Monoclinic Mg2CdZnS2O2 from first principles

This crystal was modelled from Mg2CdZnO4 (Pm; itself made from ZnO by substitution) by replacing 50% of the O by S in an ordered pattern.

Structure relaxed by PBEsol in the program VASP. Also run on that structure: the hybrid HSE06@PBE (GPAW). Relaxed separately: the machine-learned potential MACE-MPA-0.

Computing times, on virtual CPUs of a shared Intel Xeon server
Method | k-points | One run
PBEsol (VASP) | 5×8×4 | not given
r2SCAN (VASP) | 5×8×4 | not given
HSE06@PBE (GPAW) | 3×4×3 | 3.1 min on 4 CPUs
MACE-MPA-0 | n/a | under 1 s on 1 CPU
One run is the wall time to compute the 8-atom cell from scratch, at fixed geometry with those k-points, plus any analysis of its bands, orbitals and charges, which differs between methods.

The formation energy's elemental references include the S8 molecule.

The crystal is monoclinic (Pm). Its primitive cell in extended XYZ format, in Å:
8
Lattice="5.9065 0 0.0986 0 3.6847 0 0.1089 0 6.2189" pbc="T T T"
O 5.216 1.842 2.161
O 2.272 1.842 4.055
S 2.134 0 1.326
S 5.355 0 5.215
Mg 3.271 1.842 2.389
Mg 0.34 1.842 3.77
Zn 5.724 0 1.264
Cd 2.828 0 5.142

Mg has 2 O at 1.94 to 1.99 and 2 S at 2.41 to 2.45 Å; Zn has 2 O at 2.11 and 2 S at 2.32 Å; Cd has 2 O at 2.21 and 2 S at 2.47 to 2.53 Å.

Property | PBEsol | HSE06@PBE | MACE-MPA-0
Band gap (eV) | 1.23 | 2.42 | n/a
Formation energy (eV/atom) | −1.464 | n/a | −1.516
Volume per atom (Å³) | 16.91 | n/a | 17.73
Bulk modulus (GPa) | 81 | n/a | 72
Harmonic-mean electron mass (m_e) | 0.206 | n/a | n/a

In PBEsol the gap is direct; the valence edge is mainly S p.

At 0 K, PBEsol finds no imaginary vibration at the zone centre. Its PBEsol energy of mixing from Mg2CdZnO4 and Mg2CdZnS4 in the Pm structure is +45 meV/atom.